Tetragonal CsCuBr2 from first principles

CsCuBr2 was built from CsAgBr2 (P4/nmm) by replacing Ag by Cu.

The geometry is from PBEsol (GPAW, 550 eV cutoff) under symmetry constraints. Values from the hybrid HSE06 (VASP) and the machine-learned potential PET-OMAD-S follow a separate relaxation.

Computing times, on virtual CPUs of a shared Intel Xeon server
Method | k-points | One run
PBEsol (GPAW) | 5×5×3 | 2 min on 2 CPUs
r2SCAN (VASP) | 5×5×3 | not given
mTASK (VASP) | 5×5×3 | not given
HSE12s (VASP) | 3×3×2 | not given
HSE06 (VASP) | 3×3×2 | not given
PET-OMAD-S | n/a | under 1 s on 1 CPU
One run is the wall time to compute the 8-atom cell from scratch, at fixed geometry with those k-points, plus any analysis of its bands, orbitals and charges, which differs between methods. Semilocal runs correct the energies, forces and stresses of HSE12s (VASP) and HSE06 (VASP) for a coarse k-mesh, and a single run's time leaves them out.

A machine-learned potential finds that this structure, once disturbed, distorts and gains at least 49 meV per atom. The formation energy's elemental references include the Br2 molecule. The HSE06 k-mesh is coarse, which can put its gap about 0.05 eV off. A review of the runs doubts the harmonic-mean electron mass from PBEsol (GPAW) and r2SCAN (VASP), as the result may have an error that comes from the set-up or the analysis.

The crystal is tetragonal (P4/nmm). Its primitive cell in fractional coordinates:
a, b, c = 4.993, 4.993, 9.731 Å; α, β, γ = 90°, 90°, 90°
Br 0 0 0
Br 0.5 0.5 0
Br 0.5 0 0.6614
Br 0 0.5 0.3386
Cu 0.5 0 0.9069
Cu 0 0.5 0.0931
Cs 0.5 0 0.2881
Cs 0 0.5 0.7119

Property | PBEsol | HSE06 | PET-OMAD-S
Band gap (eV) | 1.11 | 2.76 | n/a
Formation energy (eV/atom) | −1.121 | −1.239 | −1.096
Volume per atom (Å³) | 30.33 | 32.78 | 29.99
Harmonic-mean electron mass (m_e) | 0.312 | 0.274 | n/a
Harmonic-mean hole mass (m_e) | n/a | 1.07 | n/a
Highest TO phonon at Γ (cm⁻¹) | 189 | n/a | 189

In PBEsol the gap is indirect; the valence edge is mainly Cu d and Br p. In VASP, PBEsol gives a harmonic-mean electron mass of 0.462 m_e. mTASK in the program VASP disagrees on the harmonic-mean electron mass, giving 0.461 m_e. Local-orbital PBEsol+D3(BJ) in the program SIESTA disagrees on the harmonic-mean electron mass, giving 0.457 m_e.

At 0 K, PBEsol finds almost no stiffness against one strain.